Relaxed structures: CdHgZn2S4

Hydrostatic pressure was applied to CdHgZn2S4. The atoms and the lattice relaxed at each pressure.

CdHgZn2S4 (Cm), relaxed in r2SCAN (VASP):
{"group": "Cm", "cell": {"a": 14.903, "b": 3.967, "c": 6.864, "beta": 117.41}, "sites": [["Cd", "2a", 0.2519, 0, 0.9187], ["Hg", "2a", 0.2583, 0.5, 0.4225], ["S", "2a", 0.1742, 0, 0.174], ["S", "2a", 0.1759, 0.5, 0.6752], ["S", "2a", 0.444, 0, 0.1117], ["S", "2a", 0.4484, 0.5, 0.6154], ["Zn", "2a", 0.0007, 0.5, 0.4988], ["Zn", "2a", 0.4987, 0.5, 0.0023]]}

CdHgZn2S4 (Cm), relaxed in PBE (VASP):
{"group": "Cm", "cell": {"a": 15.026, "b": 4.015, "c": 6.947, "beta": 117.53}, "sites": [["Cd", "2a", 0.2519, 0, 0.9186], ["Hg", "2a", 0.2567, 0.5, 0.4225], ["S", "2a", 0.1753, 0, 0.1746], ["S", "2a", 0.1765, 0.5, 0.6773], ["S", "2a", 0.4443, 0, 0.1113], ["S", "2a", 0.4479, 0.5, 0.6145], ["Zn", "2a", 0.0002, 0.5, 0.4981], ["Zn", "2a", 0.4992, 0.5, 0.0016]]}

CdHgZn2S4 (Cm), relaxed in vdW-DF (SIESTA):
{"group": "Cm", "cell": {"a": 15.375, "b": 4.116, "c": 7.123, "beta": 117.56}, "sites": [["Cd", "2a", 0.2514, 0, 0.9183], ["Hg", "2a", 0.2557, 0.5, 0.4217], ["S", "2a", 0.176, 0, 0.1743], ["S", "2a", 0.1778, 0.5, 0.6796], ["S", "2a", 0.4436, 0, 0.1108], ["S", "2a", 0.4477, 0.5, 0.614], ["Zn", "2a", 0.0007, 0.5, 0.4987], ["Zn", "2a", 0.4991, 0.5, 0.0012]]}

CdHgZn2S4 (Cm), at 1.5 GPa, relaxed in r2SCAN (VASP):
{"group": "Cm", "cell": {"a": 14.814, "b": 3.935, "c": 6.805, "beta": 117.29}, "sites": [["Cd", "2a", 0.2521, 0, 0.9184], ["Hg", "2a", 0.2593, 0.5, 0.4218], ["S", "2a", 0.1735, 0, 0.1732], ["S", "2a", 0.1757, 0.5, 0.6738], ["S", "2a", 0.4437, 0, 0.1122], ["S", "2a", 0.4487, 0.5, 0.6165], ["Zn", "2a", 0.0007, 0.5, 0.4997], ["Zn", "2a", 0.4982, 0.5, 0.0031]]}

CdHgZn2S4 (Cm), at 1.5 GPa, relaxed in PBE (VASP):
{"group": "Cm", "cell": {"a": 14.926, "b": 3.978, "c": 6.882, "beta": 117.44}, "sites": [["Cd", "2a", 0.2522, 0, 0.919], ["Hg", "2a", 0.2576, 0.5, 0.4231], ["S", "2a", 0.1748, 0, 0.1743], ["S", "2a", 0.1761, 0.5, 0.6765], ["S", "2a", 0.4441, 0, 0.1112], ["S", "2a", 0.4482, 0.5, 0.6149], ["Zn", "2a", 0.0001, 0.5, 0.4979], ["Zn", "2a", 0.4989, 0.5, 0.0016]]}

CdHgZn2S4 (Cm), at 1.5 GPa, relaxed in vdW-DF (SIESTA):
{"group": "Cm", "cell": {"a": 15.253, "b": 4.072, "c": 7.045, "beta": 117.5}, "sites": [["Cd", "2a", 0.2515, 0, 0.585], ["Hg", "2a", 0.2568, 0.5, 0.0911], ["S", "2a", 0.1756, 0, 0.1771], ["S", "2a", 0.1771, 0.5, 0.676], ["S", "2a", 0.4433, 0, 0.7762], ["S", "2a", 0.4482, 0.5, 0.2816], ["Zn", "2a", 0.0003, 0.5, 0.5026], ["Zn", "2a", 0.4991, 0.5, 0.9959]]}

CdHgZn2S4 (Cm), at 3 GPa, relaxed in r2SCAN (VASP):
{"group": "Cm", "cell": {"a": 14.739, "b": 3.904, "c": 6.75, "beta": 117.2}, "sites": [["Cd", "2a", 0.2522, 0, 0.9188], ["Hg", "2a", 0.2603, 0.5, 0.4228], ["S", "2a", 0.1731, 0, 0.1735], ["S", "2a", 0.1753, 0.5, 0.6729], ["S", "2a", 0.4433, 0, 0.1117], ["S", "2a", 0.4491, 0.5, 0.6168], ["Zn", "2a", 0.0006, 0.5, 0.499], ["Zn", "2a", 0.4981, 0.5, 0.0033]]}

CdHgZn2S4 (Cm), at 3 GPa, relaxed in PBE (VASP):
{"group": "Cm", "cell": {"a": 14.838, "b": 3.944, "c": 6.824, "beta": 117.36}, "sites": [["Cd", "2a", 0.2524, 0, 0.9194], ["Hg", "2a", 0.2586, 0.5, 0.4236], ["S", "2a", 0.1742, 0, 0.1742], ["S", "2a", 0.1758, 0.5, 0.6756], ["S", "2a", 0.4439, 0, 0.1111], ["S", "2a", 0.4486, 0.5, 0.6154], ["Zn", "2a", 0, 0.5, 0.4978], ["Zn", "2a", 0.4985, 0.5, 0.0017]]}

CdHgZn2S4 (Cm), at 3 GPa, relaxed in vdW-DF (SIESTA):
{"group": "Cm", "cell": {"a": 15.141, "b": 4.037, "c": 6.97, "beta": 117.39}, "sites": [["Cd", "2a", 0.2519, 0, 0.5847], ["Hg", "2a", 0.2576, 0.5, 0.0918], ["S", "2a", 0.175, 0, 0.1756], ["S", "2a", 0.1769, 0.5, 0.6754], ["S", "2a", 0.4432, 0, 0.7766], ["S", "2a", 0.4485, 0.5, 0.2824], ["Zn", "2a", 0.0003, 0.5, 0.5031], ["Zn", "2a", 0.4986, 0.5, 0.9958]]}

CdHgZn2S4 (Cm), at 6 GPa, relaxed in r2SCAN (VASP):
{"group": "Cm", "cell": {"a": 14.614, "b": 3.848, "c": 6.651, "beta": 116.99}, "sites": [["Cd", "2a", 0.2518, 0, 0.9208], ["Hg", "2a", 0.2628, 0.5, 0.4245], ["S", "2a", 0.1717, 0, 0.175], ["S", "2a", 0.175, 0.5, 0.6717], ["S", "2a", 0.442, 0, 0.1099], ["S", "2a", 0.4501, 0.5, 0.617], ["Zn", "2a", 0.0012, 0.5, 0.4973], ["Zn", "2a", 0.4974, 0.5, 0.0026]]}

CdHgZn2S4 (Cm), at 6 GPa, relaxed in PBE (VASP):
{"group": "Cm", "cell": {"a": 14.689, "b": 3.885, "c": 6.717, "beta": 117.18}, "sites": [["Cd", "2a", 0.2524, 0, 0.9203], ["Hg", "2a", 0.2607, 0.5, 0.4242], ["S", "2a", 0.1729, 0, 0.1743], ["S", "2a", 0.1754, 0.5, 0.6737], ["S", "2a", 0.443, 0, 0.1105], ["S", "2a", 0.4494, 0.5, 0.6163], ["Zn", "2a", 0.0004, 0.5, 0.4976], ["Zn", "2a", 0.4977, 0.5, 0.0018]]}

CdHgZn2S4 (Cm), at 6 GPa, relaxed in vdW-DF (SIESTA):
{"group": "Cm", "cell": {"a": 14.959, "b": 3.966, "c": 6.851, "beta": 117.18}, "sites": [["Cd", "2a", 0.2514, 0, 0.9184], ["Hg", "2a", 0.2603, 0.5, 0.4219], ["S", "2a", 0.1733, 0, 0.1733], ["S", "2a", 0.1767, 0.5, 0.6745], ["S", "2a", 0.4421, 0, 0.1109], ["S", "2a", 0.4498, 0.5, 0.6174], ["Zn", "2a", 0.0011, 0.5, 0.4991], ["Zn", "2a", 0.4974, 0.5, 0.0032]]}
